Relaxed structures: LaIr2Zn2B

In LaIr2Zn2B, one La atom in 4 was replaced by Sr, Y or Ba. All runs used one cell of 24 atoms, in which the atoms and the lattice relaxed.

LaIr2Zn2B (P4/mmm), relaxed in BEEF-vdW (VASP):
{"group": "P4/mmm", "cell": {"a": 4.187, "c": 5.793}, "sites": [["B", "1b", 0, 0, 0.5], ["Ir", "2e", 0, 0.5, 0.5], ["La", "1a", 0, 0, 0], ["Zn", "2h", 0.5, 0.5, 0.2191]]}

LaIr2Zn2B (P4/mmm), relaxed in LDA (our DFT code):
{"group": "P4/mmm", "cell": {"a": 4.094, "c": 5.621}, "sites": [["B", "1b", 0, 0, 0.5], ["Ir", "2e", 0, 0.5, 0.5], ["La", "1a", 0, 0, 0], ["Zn", "2h", 0.5, 0.5, 0.2181]]}

LaIr2Zn2B (P4/mmm), relaxed in r2SCAN+D3(BJ) (our DFT code):
{"group": "P4/mmm", "cell": {"a": 4.13, "c": 5.696}, "sites": [["B", "1b", 0, 0, 0.5], ["Ir", "2e", 0, 0.5, 0.5], ["La", "1a", 0, 0, 0], ["Zn", "2h", 0.5, 0.5, 0.2198]]}

LaIr2Zn2B (P4/mmm), relaxed in HSE06 (our DFT code):
{"group": "P4/mmm", "cell": {"a": 4.141, "c": 5.759}, "sites": [["B", "1b", 0, 0, 0.5], ["Ir", "2e", 0, 0.5, 0.5], ["La", "1a", 0, 0, 0], ["Zn", "2h", 0.5, 0.5, 0.2232]]}

LaIr2Zn2B (P4/mmm), relaxed in HSEsol (our DFT code):
{"group": "P4/mmm", "cell": {"a": 4.113, "c": 5.698}, "sites": [["B", "1b", 0, 0, 0.5], ["Ir", "2e", 0, 0.5, 0.5], ["La", "1a", 0, 0, 0], ["Zn", "2h", 0.5, 0.5, 0.2226]]}

Sr substituting for La in LaIr2Zn2B (P4/mmm), 1 in 4, relaxed in r2SCAN (our DFT code):
{"group": "I4/mmm", "cell": {"a": 8.291, "c": 11.48}, "sites": [["B", "4d", 0, 0.5, 0.25], ["B", "4e", 0, 0, 0.2495], ["Ir", "16n", 0, 0.2499, 0.2512], ["La", "2b", 0, 0, 0.5], ["La", "4c", 0, 0.5, 0], ["Sr", "2a", 0, 0, 0], ["Zn", "16m", 0.2492, 0.2492, 0.1105]]}

Sr substituting for La in LaIr2Zn2B (P4/mmm), 1 in 4, relaxed in PBEsol (VASP):
{"group": "I4/mmm", "cell": {"a": 8.257, "c": 11.374}, "sites": [["B", "4d", 0, 0.5, 0.25], ["B", "4e", 0, 0, 0.25], ["Ir", "16n", 0, 0.25, 0.2515], ["La", "2b", 0, 0, 0.5], ["La", "4c", 0, 0.5, 0], ["Sr", "2a", 0, 0, 0], ["Zn", "16m", 0.2491, 0.2491, 0.1093]]}

Sr substituting for La in LaIr2Zn2B (P4/mmm), 1 in 4, relaxed in BEEF-vdW (VASP):
{"group": "I4/mmm", "cell": {"a": 8.376, "c": 11.602}, "sites": [["B", "4d", 0, 0.5, 0.25], ["B", "4e", 0, 0, 0.2504], ["Ir", "16n", 0, 0.25, 0.2516], ["La", "2b", 0, 0, 0.5], ["La", "4c", 0, 0.5, 0], ["Sr", "2a", 0, 0, 0], ["Zn", "16m", 0.249, 0.249, 0.1095]]}

Sr substituting for La in LaIr2Zn2B (P4/mmm), 1 in 4, relaxed in LDA (our DFT code):
{"group": "I4/mmm", "cell": {"a": 8.188, "c": 11.247}, "sites": [["B", "4d", 0, 0.5, 0.25], ["B", "4e", 0, 0, 0.2495], ["Ir", "16n", 0, 0.2499, 0.2515], ["La", "2b", 0, 0, 0.5], ["La", "4c", 0, 0.5, 0], ["Sr", "2a", 0, 0, 0], ["Zn", "16m", 0.249, 0.249, 0.109]]}

Sr substituting for La in LaIr2Zn2B (P4/mmm), 1 in 4, relaxed in r2SCAN+D3(BJ) (our DFT code):
{"group": "I4/mmm", "cell": {"a": 8.26, "c": 11.397}, "sites": [["B", "4d", 0, 0.5, 0.25], ["B", "4e", 0, 0, 0.2493], ["Ir", "16n", 0, 0.2499, 0.2512], ["La", "2b", 0, 0, 0.5], ["La", "4c", 0, 0.5, 0], ["Sr", "2a", 0, 0, 0], ["Zn", "16m", 0.2491, 0.2491, 0.1099]]}

Sr substituting for La in LaIr2Zn2B (P4/mmm), 1 in 4, relaxed in HSE06 (our DFT code):
{"group": "I4/mmm", "cell": {"a": 8.282, "c": 11.533}, "sites": [["B", "4d", 0, 0.5, 0.25], ["B", "4e", 0, 0, 0.25], ["Ir", "16n", 0, 0.25, 0.2512], ["La", "2b", 0, 0, 0.5], ["La", "4c", 0, 0.5, 0], ["Sr", "2a", 0, 0, 0], ["Zn", "16m", 0.2491, 0.2491, 0.1116]]}

Y substituting for La in LaIr2Zn2B (P4/mmm), 1 in 4, relaxed in r2SCAN (our DFT code):
{"group": "I4/mmm", "cell": {"a": 8.272, "c": 11.374}, "sites": [["B", "4d", 0, 0.5, 0.25], ["B", "4e", 0, 0, 0.2445], ["Ir", "16n", 0, 0.2497, 0.2515], ["La", "2b", 0, 0, 0.5], ["La", "4c", 0, 0.5, 0], ["Y", "2a", 0, 0, 0], ["Zn", "16m", 0.2469, 0.2469, 0.1095]]}

Y substituting for La in LaIr2Zn2B (P4/mmm), 1 in 4, relaxed in PBEsol (VASP):
{"group": "I4/mmm", "cell": {"a": 8.24, "c": 11.275}, "sites": [["B", "4d", 0, 0.5, 0.25], ["B", "4e", 0, 0, 0.2437], ["Ir", "16n", 0, 0.2497, 0.2516], ["La", "2b", 0, 0, 0.5], ["La", "4c", 0, 0.5, 0], ["Y", "2a", 0, 0, 0], ["Zn", "16m", 0.247, 0.247, 0.1085]]}

Y substituting for La in LaIr2Zn2B (P4/mmm), 1 in 4, relaxed in BEEF-vdW (VASP):
{"group": "I4/mmm", "cell": {"a": 8.354, "c": 11.492}, "sites": [["B", "4d", 0, 0.5, 0.25], ["B", "4e", 0, 0, 0.2443], ["Ir", "16n", 0, 0.2497, 0.2523], ["La", "2b", 0, 0, 0.5], ["La", "4c", 0, 0.5, 0], ["Y", "2a", 0, 0, 0], ["Zn", "16m", 0.2461, 0.2461, 0.1087]]}

Y substituting for La in LaIr2Zn2B (P4/mmm), 1 in 4, relaxed in LDA (our DFT code):
{"group": "I4/mmm", "cell": {"a": 8.171, "c": 11.153}, "sites": [["B", "4d", 0, 0.5, 0.25], ["B", "4e", 0, 0, 0.2435], ["Ir", "16n", 0, 0.2497, 0.2515], ["La", "2b", 0, 0, 0.5], ["La", "4c", 0, 0.5, 0], ["Y", "2a", 0, 0, 0], ["Zn", "16m", 0.2469, 0.2469, 0.1082]]}

Y substituting for La in LaIr2Zn2B (P4/mmm), 1 in 4, relaxed in r2SCAN+D3(BJ) (our DFT code):
{"group": "I4/mmm", "cell": {"a": 8.241, "c": 11.295}, "sites": [["B", "4d", 0, 0.5, 0.25], ["B", "4e", 0, 0, 0.2442], ["Ir", "16n", 0, 0.2497, 0.2515], ["La", "2b", 0, 0, 0.5], ["La", "4c", 0, 0.5, 0], ["Y", "2a", 0, 0, 0], ["Zn", "16m", 0.2469, 0.2469, 0.1089]]}

Y substituting for La in LaIr2Zn2B (P4/mmm), 1 in 4, relaxed in HSE06 (our DFT code):
{"group": "I4/mmm", "cell": {"a": 8.262, "c": 11.424}, "sites": [["B", "4d", 0, 0.5, 0.25], ["B", "4e", 0, 0, 0.2456], ["Ir", "16n", 0, 0.2497, 0.2517], ["La", "2b", 0, 0, 0.5], ["La", "4c", 0, 0.5, 0], ["Y", "2a", 0, 0, 0], ["Zn", "16m", 0.2468, 0.2468, 0.1106]]}

Ba substituting for La in LaIr2Zn2B (P4/mmm), 1 in 4, relaxed in r2SCAN (our DFT code):
{"group": "I4/mmm", "cell": {"a": 8.307, "c": 11.591}, "sites": [["B", "4d", 0, 0.5, 0.25], ["B", "4e", 0, 0, 0.2534], ["Ba", "2a", 0, 0, 0], ["Ir", "16n", 0, 0.2504, 0.2513], ["La", "2b", 0, 0, 0.5], ["La", "4c", 0, 0.5, 0], ["Zn", "16m", 0.2488, 0.2488, 0.3884]]}

Ba substituting for La in LaIr2Zn2B (P4/mmm), 1 in 4, relaxed in PBEsol (VASP):
{"group": "I4/mmm", "cell": {"a": 8.272, "c": 11.463}, "sites": [["B", "4d", 0, 0.5, 0.25], ["B", "4e", 0, 0, 0.2539], ["Ba", "2a", 0, 0, 0], ["Ir", "16n", 0, 0.2503, 0.2515], ["La", "2b", 0, 0, 0.5], ["La", "4c", 0, 0.5, 0], ["Zn", "16m", 0.2491, 0.2491, 0.3899]]}

Ba substituting for La in LaIr2Zn2B (P4/mmm), 1 in 4, relaxed in BEEF-vdW (VASP):
{"group": "I4/mmm", "cell": {"a": 8.392, "c": 11.704}, "sites": [["B", "4d", 0, 0.5, 0.25], ["B", "4e", 0, 0, 0.2541], ["Ba", "2a", 0, 0, 0], ["Ir", "16n", 0, 0.2503, 0.2514], ["La", "2b", 0, 0, 0.5], ["La", "4c", 0, 0.5, 0], ["Zn", "16m", 0.2488, 0.2488, 0.3895]]}

Ba substituting for La in LaIr2Zn2B (P4/mmm), 1 in 4, relaxed in LDA (our DFT code):
{"group": "I4/mmm", "cell": {"a": 8.203, "c": 11.342}, "sites": [["B", "4d", 0, 0.5, 0.25], ["B", "4e", 0, 0, 0.2537], ["Ba", "2a", 0, 0, 0], ["Ir", "16n", 0, 0.2503, 0.2516], ["La", "2b", 0, 0, 0.5], ["La", "4c", 0, 0.5, 0], ["Zn", "16m", 0.2492, 0.2492, 0.3901]]}

Ba substituting for La in LaIr2Zn2B (P4/mmm), 1 in 4, relaxed in r2SCAN+D3(BJ) (our DFT code):
{"group": "I4/mmm", "cell": {"a": 8.275, "c": 11.504}, "sites": [["B", "4d", 0, 0.5, 0.25], ["B", "4e", 0, 0, 0.2534], ["Ba", "2a", 0, 0, 0], ["Ir", "16n", 0, 0.2504, 0.2514], ["La", "2b", 0, 0, 0.5], ["La", "4c", 0, 0.5, 0], ["Zn", "16m", 0.2489, 0.2489, 0.3891]]}

Ba substituting for La in LaIr2Zn2B (P4/mmm), 1 in 4, relaxed in HSE06 (our DFT code):
{"group": "I4/mmm", "cell": {"a": 8.296, "c": 11.639}, "sites": [["B", "4d", 0, 0.5, 0.25], ["B", "4e", 0, 0, 0.253], ["Ba", "2a", 0, 0, 0], ["Ir", "16n", 0, 0.2504, 0.2511], ["La", "2b", 0, 0, 0.5], ["La", "4c", 0, 0.5, 0], ["Zn", "16m", 0.2489, 0.2489, 0.3873]]}

Ba substituting for La in LaIr2Zn2B (P4/mmm), 1 in 4, relaxed in HSEsol (our DFT code):
{"group": "I4/mmm", "cell": {"a": 8.24, "c": 11.509}, "sites": [["B", "4d", 0, 0.5, 0.25], ["B", "4e", 0, 0, 0.2531], ["Ba", "2a", 0, 0, 0], ["Ir", "16n", 0, 0.2504, 0.2512], ["La", "2b", 0, 0, 0.5], ["La", "4c", 0, 0.5, 0], ["Zn", "16m", 0.2491, 0.2491, 0.3877]]}
